Relaxed structures: W3GeSi5

Hydrostatic pressure was applied to W3GeSi5. The atoms and the lattice relaxed at each pressure.

W3GeSi5 (Fmm2), at 4 GPa, relaxed in r2SCAN (VASP):
{"group": "Fmm2", "cell": {"a": 4.545, "b": 13.633, "c": 7.824}, "sites": [["Ge", "4a", 0, 0, 0.0007], ["Si", "4a", 0, 0, 0.6689], ["Si", "8c", 0, 0.1664, 0.4977], ["Si", "8c", 0, 0.1688, 0.1688], ["W", "4a", 0, 0, 0.3342], ["W", "8c", 0, 0.1677, 0.8316]]}

W3GeSi5 (Fmm2), at 4 GPa, relaxed in PBE (VASP):
{"group": "Fmm2", "cell": {"a": 4.567, "b": 13.7, "c": 7.891}, "sites": [["Ge", "4a", 0, 0, 0.0012], ["Si", "4a", 0, 0, 0.6688], ["Si", "8c", 0, 0.1663, 0.498], ["Si", "8c", 0, 0.1689, 0.1684], ["W", "4a", 0, 0, 0.3343], ["W", "8c", 0, 0.1678, 0.8314]]}

W3GeSi5 (Fmm2), at 8 GPa, relaxed in r2SCAN (VASP):
{"group": "Fmm2", "cell": {"a": 4.519, "b": 13.555, "c": 7.789}, "sites": [["Ge", "4a", 0, 0, 0.0009], ["Si", "4a", 0, 0, 0.6686], ["Si", "8c", 0, 0.1664, 0.498], ["Si", "8c", 0, 0.1687, 0.1685], ["W", "4a", 0, 0, 0.3342], ["W", "8c", 0, 0.1676, 0.8317]]}

W3GeSi5 (Fmm2), at 8 GPa, relaxed in PBE (VASP):
{"group": "Fmm2", "cell": {"a": 4.539, "b": 13.618, "c": 7.853}, "sites": [["Ge", "4a", 0, 0, 0.0014], ["Si", "4a", 0, 0, 0.6685], ["Si", "8c", 0, 0.1663, 0.4983], ["Si", "8c", 0, 0.1688, 0.1682], ["W", "4a", 0, 0, 0.3343], ["W", "8c", 0, 0.1677, 0.8315]]}

W3GeSi5 (Fmm2), at 12 GPa, relaxed in r2SCAN (VASP):
{"group": "Fmm2", "cell": {"a": 4.495, "b": 13.483, "c": 7.757}, "sites": [["Ge", "4a", 0, 0, 0.0011], ["Si", "4a", 0, 0, 0.6683], ["Si", "8c", 0, 0.1664, 0.4983], ["Si", "8c", 0, 0.1687, 0.1682], ["W", "4a", 0, 0, 0.3342], ["W", "8c", 0, 0.1676, 0.8317]]}

W3GeSi5 (Fmm2), at 12 GPa, relaxed in PBE (VASP):
{"group": "Fmm2", "cell": {"a": 4.514, "b": 13.542, "c": 7.817}, "sites": [["Ge", "4a", 0, 0, 0.0015], ["Si", "4a", 0, 0, 0.6683], ["Si", "8c", 0, 0.1663, 0.4985], ["Si", "8c", 0, 0.1687, 0.1679], ["W", "4a", 0, 0, 0.3342], ["W", "8c", 0, 0.1677, 0.8315]]}

W3GeSi5 (Fmm2), at 16 GPa, relaxed in r2SCAN (VASP):
{"group": "Fmm2", "cell": {"a": 4.472, "b": 13.415, "c": 7.726}, "sites": [["Ge", "4a", 0, 0, 0.0013], ["Si", "4a", 0, 0, 0.6681], ["Si", "8c", 0, 0.1664, 0.4985], ["Si", "8c", 0, 0.1687, 0.168], ["W", "4a", 0, 0, 0.3342], ["W", "8c", 0, 0.1676, 0.8317]]}

W3GeSi5 (Fmm2), at 16 GPa, relaxed in PBE (VASP):
{"group": "Fmm2", "cell": {"a": 4.49, "b": 13.471, "c": 7.784}, "sites": [["Ge", "4a", 0, 0, 0.0017], ["Si", "4a", 0, 0, 0.668], ["Si", "8c", 0, 0.1664, 0.4988], ["Si", "8c", 0, 0.1687, 0.1677], ["W", "4a", 0, 0, 0.3342], ["W", "8c", 0, 0.1677, 0.8316]]}
